Crystal record: KSrGeO3F (P-6m2)

This crystal was modelled from KSrCO3F (P-6m2) by replacing C by Ge.

We optimised the atoms and lattice with plane-wave PBEsol in VASP, keeping the symmetry. We then ran G0W0@PBE (VASP) and SCAN (GPAW) on the result. For comparison we relaxed it with the machine-learned potential SevenNet-0.

Computing times, on virtual CPUs of a shared Intel Xeon server
Method | k-points | One run
PBEsol (VASP) | 5×5×5 | not given
SCAN (GPAW) | 5×5×5 | 2.5 min on 4 CPUs
B3LYP (VASP) | 3×3×3 | not given
G0W0@PBE (VASP) | 3×3×3 | not given
SevenNet-0 | n/a | under 1 s on 1 CPU
One run is the wall time to compute the 7-atom cell from scratch, at fixed geometry with those k-points, plus any analysis of its bands, orbitals and charges, which differs between methods.

A machine-learned potential finds that this structure, once disturbed, distorts and gains at least 44 meV per atom. The G0W0@PBE gap is rough, as its k-mesh is coarse.

Property | Method and value
Band gap (eV) | PBEsol gives 2.73, G0W0@PBE gives 5.17, SCAN gives 3.18
Formation energy (eV/atom) | PBEsol gives −2.225, SevenNet-0 gives −2.218
Volume per atom (Å³) | PBEsol gives 18.96, SevenNet-0 gives 20.02
Harmonic-mean electron mass (m_e) | PBEsol gives 0.511
Long-wavelength refractive index | PBEsol gives 1.63
Highest TO phonon at Γ (cm⁻¹) | PBEsol gives 833, SevenNet-0 gives 786

In PBEsol the gap is nearly direct; the valence edge is mainly O p.

At 0 K, PBEsol finds it unstable, with imaginary vibration at the zone centre (down to 151i cm⁻¹).

The crystal is hexagonal (P-6m2). Its primitive cell in POSCAR format:
KSrGeO3F
1.0
2.89 -5.0057 0
2.89 5.0057 0
0 0 4.5865
Ge O F K Sr
1 3 1 1 1
Direct
0 0 0.5
0.8306 0.6611 0.5
0.8306 0.1694 0.5
0.3389 0.1694 0.5
0.3333 0.6667 0
0.6667 0.3333 0
0.3333 0.6667 0.5

K has 6 O at 2.82 Å; Ge has 3 O at 1.70 Å.